Relaxed structures: Sr3Ti2O7

In Sr3Ti2O7, one Ti atom in 8 was replaced by Sc, Ga or In. All runs used one cell of 48 atoms, in which the atoms and the lattice relaxed.

Sr3Ti2O7 (I4/mmm), relaxed in r2SCAN:
{"group": "I4/mmm", "cell": {"a": 3.902, "c": 20.344}, "sites": [["O", "2b", 0, 0, 0.5], ["O", "4e", 0, 0, 0.3064], ["O", "8g", 0, 0.5, 0.0961], ["Sr", "2a", 0, 0, 0], ["Sr", "4e", 0, 0, 0.1843], ["Ti", "4e", 0, 0, 0.4024]]}

Sc substituting for Ti in Sr3Ti2O7 (I4/mmm), 1 in 8, spin-polarized, relaxed in r2SCAN:
48
Lattice="-0.0005 -7.8532 -0.0004 7.8532 0.0005 0.0004 -1.963 -1.963 10.1981" pbc="T T T"
O 1.966 -5.886 0.003
O 5.887 -5.887 0.029
O 1.966 -1.966 0.029
O 5.888 -1.965 0.103
O 1.962 -7.851 1.953
O 5.89 -7.847 1.977
O 0.001 -5.891 1.953
Ti 1.96 -5.892 1.985
O 3.925 -5.894 1.966
Ti 5.892 -5.892 1.99
O 1.959 -3.928 1.966
O 5.894 -3.932 1.99
O 0.006 -1.962 1.977
Ti 1.961 -1.961 1.99
O 3.921 -1.959 1.99
Ti 5.891 -1.962 1.993
Sr 3.921 -3.932 3.736
Sr 0.003 -7.85 3.756
Sr 3.922 -7.849 3.751
Sr 0.004 -3.93 3.751
O 1.948 -5.904 3.935
O 5.905 -5.905 3.944
O 1.948 -1.948 3.944
O 5.907 -1.946 3.963
O 3.921 -3.931 6.136
O 0.002 -7.851 6.247
O 3.925 -7.848 6.239
O 0.005 -3.928 6.239
Sr 1.973 -5.879 6.431
Sr 5.88 -5.88 6.433
Sr 1.973 -1.973 6.433
Sr 5.882 -1.971 6.436
Ti 0 -7.853 8.182
O 1.953 -7.852 8.232
Ti 3.925 -7.852 8.179
O 5.901 -7.852 8.234
O 0.001 -5.9 8.232
Ti 0.001 -3.928 8.179
Sc 3.927 -3.926 8.204
O 0.001 -1.952 8.234
O 3.927 -5.96 8.267
O 1.892 -3.926 8.267
O 5.962 -3.926 8.265
O 3.927 -1.891 8.265
Sr -1.95 -9.803 10.186
Sr 1.95 -9.804 10.187
Sr -1.951 -5.903 10.187
Sr 1.949 -5.904 10.186

Sc substituting for Ti in Sr3Ti2O7 (I4/mmm), 1 in 8, spin-polarized, relaxed in PBEsol:
48
Lattice="-0.0003 -7.8199 0.0003 7.8199 0.0003 -0.0003 -1.9554 -1.9554 10.1285" pbc="T T T"
O 1.963 -5.856 0.001
O 5.858 -5.862 0.027
O 1.957 -1.962 0.027
O 5.864 -1.956 0.098
O 1.954 -7.816 1.936
O 0.003 -5.865 1.936
O 5.866 -7.814 1.971
Ti 1.95 -5.87 1.978
O 3.909 -5.868 1.957
Ti 5.864 -5.868 1.977
O 1.951 -3.911 1.957
O 5.87 -3.914 1.983
O 0.006 -1.954 1.971
Ti 1.951 -1.955 1.977
Ti 5.864 -1.955 1.985
O 3.906 -1.95 1.983
Sr -0.001 -7.821 3.729
Sr 3.908 -7.821 3.723
Sr -0.001 -3.912 3.723
Sr 3.907 -3.912 3.706
O 1.937 -5.883 3.919
O 5.886 -5.878 3.929
O 1.942 -1.934 3.929
O 5.882 -1.937 3.951
O 3.901 -3.918 6.083
O -0.003 -7.823 6.196
O 3.911 -7.815 6.185
O 0.005 -3.908 6.185
Sr 1.967 -5.852 6.388
Sr 5.852 -5.855 6.388
Sr 1.965 -1.968 6.388
Sr 5.855 -1.964 6.393
Ti -0.001 -7.82 8.123
Ti 3.907 -7.82 8.12
Ti 0 -3.912 8.12
Sc 3.909 -3.91 8.142
O 1.945 -7.819 8.171
O 5.875 -7.819 8.181
O 0 -5.875 8.171
O 3.909 -5.933 8.209
O 1.886 -3.91 8.209
O 5.933 -3.91 8.205
O 0 -1.945 8.181
O 3.91 -1.886 8.205
Sr -1.948 -9.768 10.117
Sr 1.946 -9.768 10.117
Sr -1.948 -5.874 10.117
Sr 1.946 -5.874 10.116

Ga substituting for Ti in Sr3Ti2O7 (I4/mmm), 1 in 8, spin-polarized, relaxed in r2SCAN:
48
Lattice="-0.0005 -7.8081 0 7.8081 0.0005 0 -1.9521 -1.9521 10.1643" pbc="T T T"
O 1.952 -5.856 0.009
O 5.855 -5.855 0.015
O 1.953 -1.952 0.015
O 5.855 -1.952 0.025
O 1.951 -7.81 1.96
O 5.856 -7.805 1.957
O -0.002 -5.857 1.96
Ti 1.952 -5.856 1.965
O 3.905 -5.858 1.955
Ti 5.856 -5.856 1.986
O 1.95 -3.902 1.955
O 5.858 -3.906 1.957
O 0.002 -1.951 1.957
Ti 1.952 -1.952 1.986
O 3.902 -1.95 1.957
Ti 5.856 -1.952 1.961
Sr 3.9 -7.803 3.745
Sr 0.004 -3.907 3.745
Sr 0.003 -7.805 3.752
Sr 3.899 -3.909 3.751
O 1.955 -5.852 3.936
O 5.853 -5.856 3.937
O 1.951 -1.955 3.937
O 5.857 -1.95 3.928
O -0.007 -7.814 6.229
O 3.908 -7.811 6.226
O -0.003 -3.9 6.226
O 3.907 -3.901 6.199
Sr 1.985 -5.823 6.427
Sr 5.823 -5.823 6.43
Sr 1.985 -1.985 6.43
Sr 5.825 -1.983 6.425
Ti 0 -7.808 8.144
O 1.945 -7.808 8.209
Ti 3.905 -7.808 8.169
O 5.861 -7.808 8.214
O 0 -5.863 8.209
O 3.903 -5.878 8.231
Ti -0.001 -3.903 8.169
O 1.929 -3.904 8.231
Ga 3.904 -3.903 8.186
O 5.878 -3.904 8.235
O 0 -1.947 8.214
O 3.904 -1.929 8.235
Sr 1.955 -5.853 10.138
Sr 5.852 -5.851 10.138
Sr 1.956 -1.956 10.138
Sr 5.853 -1.955 10.139

Ga substituting for Ti in Sr3Ti2O7 (I4/mmm), 1 in 8, spin-polarized, relaxed in PBEsol:
48
Lattice="-0.0003 -7.7772 -0.0001 7.7772 0.0003 0.0001 -1.9443 -1.9443 10.1001" pbc="T T T"
O 1.945 -5.832 0.003
O 5.834 -5.832 0.017
O 1.945 -1.943 0.017
O 5.833 -1.943 0.029
O 1.945 -7.776 1.946
O 0.001 -5.832 1.946
O 3.89 -5.834 1.946
O 1.943 -3.887 1.946
O 5.834 -7.774 1.953
Ti 1.941 -5.836 1.965
Ti 5.83 -5.835 1.975
O 5.836 -3.889 1.952
O 0.003 -1.943 1.953
Ti 1.942 -1.947 1.975
O 3.887 -1.941 1.952
Ti 5.831 -1.945 1.951
Sr -0.001 -7.778 3.727
Sr 3.888 -7.778 3.719
Sr -0.001 -3.889 3.719
Sr 3.888 -3.889 3.724
O 1.943 -5.834 3.918
O 5.836 -5.833 3.923
O 1.944 -1.941 3.923
O 5.835 -1.941 3.92
O 3.888 -3.889 6.14
O 0.002 -7.775 6.179
O 3.887 -7.776 6.174
O 0.001 -3.89 6.174
Sr 1.976 -5.801 6.386
Sr 5.8 -5.8 6.389
Sr 1.977 -1.977 6.389
Sr 5.8 -1.977 6.385
Ti -0.001 -7.778 8.092
Ti 3.887 -7.777 8.111
Ti 0 -3.89 8.111
Ga 3.888 -3.889 8.126
O 1.939 -7.777 8.161
O 5.839 -7.777 8.158
O 3.889 -5.858 8.179
O 0 -5.838 8.161
O 1.919 -3.888 8.179
O 5.858 -3.888 8.178
O 0 -1.938 8.158
O 3.889 -1.919 8.178
Sr 1.949 -5.828 10.074
Sr 5.825 -5.827 10.074
Sr 1.95 -1.952 10.074
Sr 5.825 -1.952 10.074

In substituting for Ti in Sr3Ti2O7 (I4/mmm), 1 in 8, spin-polarized, relaxed in r2SCAN:
48
Lattice="-0.0001 -7.8731 -0.0011 7.8721 0.0001 0.0007 -1.9672 -1.9669 10.2127" pbc="T T T"
O 1.966 -5.904 -0.001
O 5.9 -5.889 0.038
O 1.985 -1.964 0.037
O 5.881 -1.981 0.128
O 1.956 -7.866 1.954
O 5.913 -7.863 1.979
O 0.001 -5.892 1.953
Ti 1.968 -5.9 1.989
O 3.93 -5.915 1.963
Ti 5.912 -5.899 1.986
O 1.971 -3.937 1.961
O 5.9 -3.94 2.012
O 0.005 -1.972 1.976
Ti 1.969 -1.956 1.99
O 3.927 -1.95 2.017
Ti 5.909 -1.958 2.001
Sr 3.932 -3.939 3.721
Sr 0.003 -7.864 3.753
Sr 3.938 -7.859 3.751
Sr 0.004 -3.932 3.751
O 1.951 -5.916 3.933
O 5.916 -5.93 3.945
O 1.936 -1.95 3.945
O 5.935 -1.937 3.968
O 3.947 -3.924 6.082
O 3.928 -7.874 6.241
O -0.011 -3.94 6.242
O 0.006 -7.86 6.251
Sr 1.965 -5.897 6.431
Sr 5.905 -5.899 6.431
Sr 1.976 -1.962 6.432
Sr 5.907 -1.969 6.438
O 5.917 -7.964 8.237
Ti 0.006 -7.863 8.192
Ti 3.941 -7.867 8.178
O 1.954 -7.77 8.242
O -0.095 -5.914 8.244
Ti 0.002 -3.927 8.181
In 3.938 -3.931 8.205
O 0.097 -1.951 8.235
O 4.045 -6.001 8.275
O 1.867 -4.045 8.271
O 6.008 -3.823 8.305
O 3.826 -1.86 8.297
Sr -1.946 -9.809 10.2
Sr 1.95 -9.813 10.203
Sr -1.944 -5.914 10.202
Sr 1.953 -5.919 10.199

In substituting for Ti in Sr3Ti2O7 (I4/mmm), 1 in 8, spin-polarized, relaxed in PBEsol:
48
Lattice="-0.0005 -7.8341 -0.0022 7.8306 0.0005 -0.0006 -1.9586 -1.9558 10.1718" pbc="T T T"
Sr 0.017 -7.803 -0.002
Sr 3.894 -7.808 0
O 5.873 -5.846 0.034
O 1.985 -1.954 0.035
O 5.842 -1.99 0.125
O 1.938 -7.826 1.945
O 0.003 -5.854 1.946
O 5.89 -7.825 1.962
Ti 1.953 -5.871 1.986
O 3.91 -5.892 1.953
Ti 5.877 -5.868 1.976
O 1.968 -3.917 1.953
O 5.862 -3.92 2.024
O 0.005 -1.97 1.966
Ti 1.956 -1.947 1.978
O 3.908 -1.932 2.024
Ti 5.874 -1.947 1.997
Sr -0.004 -7.831 3.734
Sr 3.92 -7.823 3.733
Sr 0.003 -3.907 3.733
Sr 3.908 -3.917 3.701
O 1.941 -5.886 3.921
O 5.886 -5.916 3.932
O 1.919 -1.939 3.934
O 5.914 -1.915 3.959
O 3.931 -3.891 6.042
O 0.007 -7.816 6.22
O 3.9 -7.842 6.207
O -0.019 -3.919 6.209
Sr 1.952 -5.872 6.394
Sr 5.876 -5.875 6.389
Sr 5.881 -1.962 6.4
Sr 1.968 -1.945 6.394
Ti 3.921 -7.827 8.144
Ti 0.001 -3.909 8.146
O 5.883 -8.006 8.202
Ti 0.006 -7.825 8.161
O 1.941 -7.647 8.213
O 4.121 -5.972 8.227
O -0.181 -5.883 8.214
O 1.854 -4.123 8.228
In 3.916 -3.908 8.164
O 0.178 -1.939 8.202
O 5.977 -3.702 8.281
O 3.704 -1.847 8.275
O -0.005 -7.831 10.168
Sr -1.941 -5.88 10.167
Sr 1.94 -5.884 10.166
